Relaxed structures: Mg2Si2PSbAs2

Biaxial strain was applied to Mg2Si2PSbAs2 in the (001) plane. Positive strain is tensile. Indices refer to the conventional cell of the ordered crystal (C2). The atoms and the rest of the lattice relaxed, so that the only stress is the imposed one.

Mg2Si2PSbAs2 (C2), relaxed in vdW-DF3-opt1 (Quantum ESPRESSO):
{"group": "C2", "cell": {"a": 12.166, "b": 5.965, "c": 6.006, "beta": 117.79}, "sites": [["As", "4c", 0.2498, 0.7355, 0.7133], ["Mg", "4c", 0.1311, 0.0148, 0.8607], ["P", "2b", 0, 0.2743, 0.5], ["Sb", "2a", 0, 0.7113, 0], ["Si", "4c", 0.1269, 0.4754, 0.3931]]}

Mg2Si2PSbAs2 (C2), relaxed in LDA (SIESTA):
{"group": "C2", "cell": {"a": 12.1, "b": 5.961, "c": 5.998, "beta": 117.82}, "sites": [["As", "4c", 0.2496, 0.7349, 0.713], ["Mg", "4c", 0.131, 0.0157, 0.8599], ["P", "2b", 0, 0.275, 0.5], ["Sb", "2a", 0, 0.7108, 0], ["Si", "4c", 0.1262, 0.475, 0.3924]]}

Mg2Si2PSbAs2 (C2), -3% biaxial strain in the (001) plane, relaxed in r2SCAN (our DFT code):
{"group": "C2", "cell": {"a": 11.825, "b": 5.797, "c": 6.134, "beta": 117.35}, "sites": [["As", "4c", 0.2481, 0.733, 0.7083], ["Mg", "4c", 0.1339, 0.0208, 0.8655], ["P", "2b", 0, 0.2689, 0.5], ["Sb", "2a", 0, 0.7089, 0], ["Si", "4c", 0.1255, 0.4758, 0.3911]]}

Mg2Si2PSbAs2 (C2), -3% biaxial strain in the (001) plane, relaxed in PBEsol (our DFT code):
{"group": "C2", "cell": {"a": 11.718, "b": 5.806, "c": 6.159, "beta": 117.62}, "sites": [["As", "4c", 0.2475, 0.7328, 0.7072], ["Mg", "4c", 0.1353, 0.0227, 0.867], ["P", "2b", 0, 0.2669, 0.5], ["Sb", "2a", 0, 0.7085, 0], ["Si", "4c", 0.1249, 0.4754, 0.3905]]}

Mg2Si2PSbAs2 (C2), -3% biaxial strain in the (001) plane, relaxed in vdW-DF3-opt1 (Quantum ESPRESSO):
{"group": "C2", "cell": {"a": 11.801, "b": 5.786, "c": 6.136, "beta": 117.39}, "sites": [["As", "4c", 0.2478, 0.7335, 0.7093], ["Mg", "4c", 0.1351, 0.0211, 0.8677], ["P", "2b", 0, 0.2648, 0.5], ["Sb", "2a", 0, 0.7109, 0], ["Si", "4c", 0.1253, 0.476, 0.391]]}

Mg2Si2PSbAs2 (C2), -3% biaxial strain in the (001) plane, relaxed in LDA (SIESTA):
{"group": "C2", "cell": {"a": 11.738, "b": 5.782, "c": 6.131, "beta": 117.43}, "sites": [["As", "4c", 0.2472, 0.7335, 0.7083], ["Mg", "4c", 0.1357, 0.0226, 0.8685], ["P", "2b", 0, 0.2642, 0.5], ["Sb", "2a", 0, 0.7101, 0], ["Si", "4c", 0.1243, 0.4753, 0.3903]]}

Mg2Si2PSbAs2 (C2), -1.5% biaxial strain in the (001) plane, relaxed in r2SCAN (our DFT code):
{"group": "C2", "cell": {"a": 12.008, "b": 5.886, "c": 6.073, "beta": 117.58}, "sites": [["As", "4c", 0.2491, 0.7343, 0.71], ["Mg", "4c", 0.1319, 0.0176, 0.8624], ["P", "2b", 0, 0.2735, 0.5], ["Sb", "2a", 0, 0.709, 0], ["Si", "4c", 0.1263, 0.4755, 0.3922]]}

Mg2Si2PSbAs2 (C2), -1.5% biaxial strain in the (001) plane, relaxed in PBEsol (our DFT code):
{"group": "C2", "cell": {"a": 11.898, "b": 5.896, "c": 6.093, "beta": 117.86}, "sites": [["As", "4c", 0.2488, 0.7337, 0.7095], ["Mg", "4c", 0.1329, 0.0189, 0.8628], ["P", "2b", 0, 0.2725, 0.5], ["Sb", "2a", 0, 0.7089, 0], ["Si", "4c", 0.1259, 0.4753, 0.3917]]}

Mg2Si2PSbAs2 (C2), -1.5% biaxial strain in the (001) plane, relaxed in vdW-DF3-opt1 (Quantum ESPRESSO):
{"group": "C2", "cell": {"a": 11.983, "b": 5.876, "c": 6.072, "beta": 117.63}, "sites": [["As", "4c", 0.2489, 0.7345, 0.7114], ["Mg", "4c", 0.133, 0.0176, 0.864], ["P", "2b", 0, 0.27, 0.5], ["Sb", "2a", 0, 0.7113, 0], ["Si", "4c", 0.1261, 0.4758, 0.3921]]}

Mg2Si2PSbAs2 (C2), -1.5% biaxial strain in the (001) plane, relaxed in LDA (SIESTA):
{"group": "C2", "cell": {"a": 11.919, "b": 5.872, "c": 6.066, "beta": 117.67}, "sites": [["As", "4c", 0.2485, 0.7342, 0.7107], ["Mg", "4c", 0.1332, 0.0188, 0.864], ["P", "2b", 0, 0.2701, 0.5], ["Sb", "2a", 0, 0.7106, 0], ["Si", "4c", 0.1253, 0.4753, 0.3913]]}

Mg2Si2PSbAs2 (C2), +1.5% biaxial strain in the (001) plane, relaxed in r2SCAN (our DFT code):
{"group": "C2", "cell": {"a": 12.375, "b": 6.065, "c": 5.95, "beta": 117.86}, "sites": [["As", "4c", 0.2496, 0.2364, 0.2869], ["Mg", "4c", 0.1288, 0.013, 0.8571], ["P", "2b", 0, 0.2804, 0.5], ["Sb", "2a", 0, 0.7086, 0], ["Si", "4c", 0.1274, 0.4747, 0.3943]]}

Mg2Si2PSbAs2 (C2), +1.5% biaxial strain in the (001) plane, relaxed in PBEsol (our DFT code):
{"group": "C2", "cell": {"a": 12.261, "b": 6.076, "c": 5.957, "beta": 118.07}, "sites": [["As", "4c", 0.2496, 0.2358, 0.2869], ["Mg", "4c", 0.129, 0.0137, 0.8564], ["P", "2b", 0, 0.2806, 0.5], ["Sb", "2a", 0, 0.7082, 0], ["Si", "4c", 0.1274, 0.4746, 0.3942]]}

Mg2Si2PSbAs2 (C2), +1.5% biaxial strain in the (001) plane, relaxed in vdW-DF3-opt1 (Quantum ESPRESSO):
{"group": "C2", "cell": {"a": 12.349, "b": 6.055, "c": 5.94, "beta": 117.87}, "sites": [["As", "4c", 0.2496, 0.2364, 0.285], ["Mg", "4c", 0.1295, 0.0126, 0.8579], ["P", "2b", 0, 0.2778, 0.5], ["Sb", "2a", 0, 0.7111, 0], ["Si", "4c", 0.1275, 0.475, 0.3941]]}

Mg2Si2PSbAs2 (C2), +1.5% biaxial strain in the (001) plane, relaxed in LDA (SIESTA):
{"group": "C2", "cell": {"a": 12.283, "b": 6.05, "c": 5.929, "beta": 117.91}, "sites": [["As", "4c", 0.2496, 0.2357, 0.285], ["Mg", "4c", 0.1291, 0.0134, 0.8564], ["P", "2b", 0, 0.279, 0.5], ["Sb", "2a", 0, 0.7107, 0], ["Si", "4c", 0.1269, 0.4747, 0.3934]]}

Mg2Si2PSbAs2 (C2), +3% biaxial strain in the (001) plane, relaxed in r2SCAN (our DFT code):
{"group": "C2", "cell": {"a": 12.56, "b": 6.155, "c": 5.888, "beta": 117.93}, "sites": [["As", "4c", 0.2492, 0.2373, 0.2855], ["Mg", "4c", 0.1276, 0.0114, 0.8551], ["P", "2b", 0, 0.2831, 0.5], ["Sb", "2a", 0, 0.7081, 0], ["Si", "4c", 0.1278, 0.4742, 0.3952]]}

Mg2Si2PSbAs2 (C2), +3% biaxial strain in the (001) plane, relaxed in PBEsol (our DFT code):
{"group": "C2", "cell": {"a": 12.443, "b": 6.165, "c": 5.885, "beta": 118.06}, "sites": [["As", "4c", 0.2492, 0.2368, 0.2854], ["Mg", "4c", 0.1274, 0.0121, 0.8539], ["P", "2b", 0, 0.2836, 0.5], ["Sb", "2a", 0, 0.7076, 0], ["Si", "4c", 0.128, 0.4741, 0.3953]]}

Mg2Si2PSbAs2 (C2), +3% biaxial strain in the (001) plane, relaxed in vdW-DF3-opt1 (Quantum ESPRESSO):
{"group": "C2", "cell": {"a": 12.533, "b": 6.144, "c": 5.871, "beta": 117.9}, "sites": [["As", "4c", 0.2491, 0.2374, 0.2834], ["Mg", "4c", 0.128, 0.0109, 0.8555], ["P", "2b", 0, 0.2808, 0.5], ["Sb", "2a", 0, 0.7106, 0], ["Si", "4c", 0.128, 0.4746, 0.3951]]}

Mg2Si2PSbAs2 (C2), +3% biaxial strain in the (001) plane, relaxed in LDA (SIESTA):
{"group": "C2", "cell": {"a": 12.466, "b": 6.14, "c": 5.858, "beta": 117.93}, "sites": [["As", "4c", 0.2491, 0.2365, 0.2832], ["Mg", "4c", 0.1275, 0.0115, 0.8534], ["P", "2b", 0, 0.2822, 0.5], ["Sb", "2a", 0, 0.7103, 0], ["Si", "4c", 0.1275, 0.4742, 0.3944]]}

Mg2Si2PSbAs2 (C2), +3% biaxial strain in the (001) plane, other dimensions held, relaxed in r2SCAN (our DFT code):
{"group": "C2", "cell": {"a": 12.557, "b": 6.155, "c": 6.052, "beta": 118.46}, "sites": [["As", "4c", 0.2493, 0.2372, 0.2883], ["Mg", "4c", 0.1284, 0.0121, 0.8571], ["P", "2b", 0, 0.2823, 0.5], ["Sb", "2a", 0, 0.707, 0], ["Si", "4c", 0.1273, 0.4745, 0.3947]]}

Mg2Si2PSbAs2 (C2), +3% biaxial strain in the (001) plane, other dimensions held, relaxed in PBEsol (our DFT code):
{"group": "C2", "cell": {"a": 12.442, "b": 6.165, "c": 6.067, "beta": 118.72}, "sites": [["As", "4c", 0.2493, 0.2368, 0.2886], ["Mg", "4c", 0.1287, 0.0129, 0.8564], ["P", "2b", 0, 0.2826, 0.5], ["Sb", "2a", 0, 0.7064, 0], ["Si", "4c", 0.1273, 0.4744, 0.3947]]}

Mg2Si2PSbAs2 (C2), +3% biaxial strain in the (001) plane, other dimensions held, relaxed in vdW-DF3-opt1 (Quantum ESPRESSO):
{"group": "C2", "cell": {"a": 12.531, "b": 6.144, "c": 6.047, "beta": 118.5}, "sites": [["As", "4c", 0.2492, 0.2374, 0.2864], ["Mg", "4c", 0.1291, 0.0117, 0.8579], ["P", "2b", 0, 0.2797, 0.5], ["Sb", "2a", 0, 0.7095, 0], ["Si", "4c", 0.1274, 0.4749, 0.3946]]}

Mg2Si2PSbAs2 (C2), +3% biaxial strain in the (001) plane, other dimensions held, relaxed in LDA (SIESTA):
{"group": "C2", "cell": {"a": 12.464, "b": 6.14, "c": 6.038, "beta": 118.54}, "sites": [["As", "4c", 0.2493, 0.2367, 0.2866], ["Mg", "4c", 0.1287, 0.0125, 0.8564], ["P", "2b", 0, 0.281, 0.5], ["Sb", "2a", 0, 0.7088, 0], ["Si", "4c", 0.1268, 0.4745, 0.394]]}
